Crystal record: EuAg4In8 (Fmmm)

The starting structure is Materials Project mp-1103870.

Method
VASP relaxed the atoms and the lattice in PBE+U, with PBE PAW potentials (Ag, In_d, Eu), a 520 eV cutoff, Gaussian smearing of 0.1 eV, U = 6 eV on Eu f and 5×5×2 k-points along the computed cell's own vectors. The spins are collinear and spin–orbit coupling is left out, so no moment has an orbital part. An atom's moment is the part within a sphere round it, so the atoms' moments needn't add up to the cell's. In a test, a search of spin orders like the one below ended with antiparallel spins for three in four known antiferromagnets, and with parallel ones for seven in eight ferromagnets.

Computing times, on virtual CPUs of a shared server
Method | k-points | Work | Runs | Total CPU time
PBE+U (VASP) | 5×5×2 | 1 cell of 26 atoms, relaxed | 13 | 60 h
A total includes any relaxation, mostly from another method's geometry, and further runs for band edges, spin states, other properties or references, whose cells and meshes can differ.

The relaxed crystal lies within 0.1 Å of the higher symmetry I4/mmm. In a test of crystals so near a higher symmetry, about one in twenty had stopped over 1 meV per atom short of its minimum. The PBE+U formation energy is against the pure elements, each relaxed by the same method, and has no fitted corrections. In a test on known compounds, such values lay typically 0.05 eV per atom from measured enthalpies, and over 0.18 in one case of ten. It doesn't show whether the crystal is stable against other compounds.

Structure
The crystal is orthorhombic (Fmmm). Its 26-atom cell in POSCAR format:
EuAg4In8
1.0
0 0 -5.9245
5.1348 -5.1348 -2.9623
-10.1825 -10.1825 0
Ag In Eu
8 16 2
Direct
0.25 0 0.75
0.75 0 0.75
0 0.5 0
0.5 0.5 0
0.75 0 0.25
0.25 0 0.25
0.5 0.5 0.5
0 0.5 0.5
0.8268 0.3464 0.827
0.6732 0.6536 0.673
0.3268 0.3464 0.673
0.1732 0.6536 0.827
0.1075 0.785 0.6073
0.3925 0.215 0.8927
0.6075 0.785 0.8927
0.8925 0.215 0.6073
0.3268 0.3464 0.327
0.1732 0.6536 0.173
0.8268 0.3464 0.173
0.6732 0.6536 0.327
0.6075 0.785 0.1073
0.8925 0.215 0.3927
0.1075 0.785 0.3927
0.3925 0.215 0.1073
0 0 0
0.5 0 0.5

Spin moments in μB, in the same order of atoms:
PBE+U: 0.00 0.00 0.00 0.00 0.00 0.00 0.00 0.00 0.00 0.00 0.00 0.00 0.00 0.00 0.00 0.00 0.00 0.00 0.00 0.00 0.00 0.00 0.00 0.00 6.75 −6.75

Results
Property | Method and value
Net spin moment of the 26-atom cell | PBE+U gives 0.00 μB
Formation energy | PBE+U gives −0.138 eV/atom
Volume | PBE+U gives 23.83 Å³ per atom

In PBE+U the state given has antiparallel spins that cancel, and no gap or one of under 0.1 eV. Its spins started with sizes of 7 μB on Eu. The cell was doubled to hold this order. The crystal was first relaxed from a start with parallel spins, and two other patterns of signs were then tried at that geometry. The lower lay 2 meV per atom of Eu below the first state, so it was relaxed in its turn and is the one given. The first had parallel spins, with a net moment of 14.19 μB for this cell. So small a difference leaves the true order open. The relaxation kept the symmetry of the atoms and their starting spins. Any distortions of under 0.02 Å were then averaged out. The crystal started in the space group I4/mmm and ended in Fmmm. That change may belong to this one state at 0 K, and need not be seen in a sample.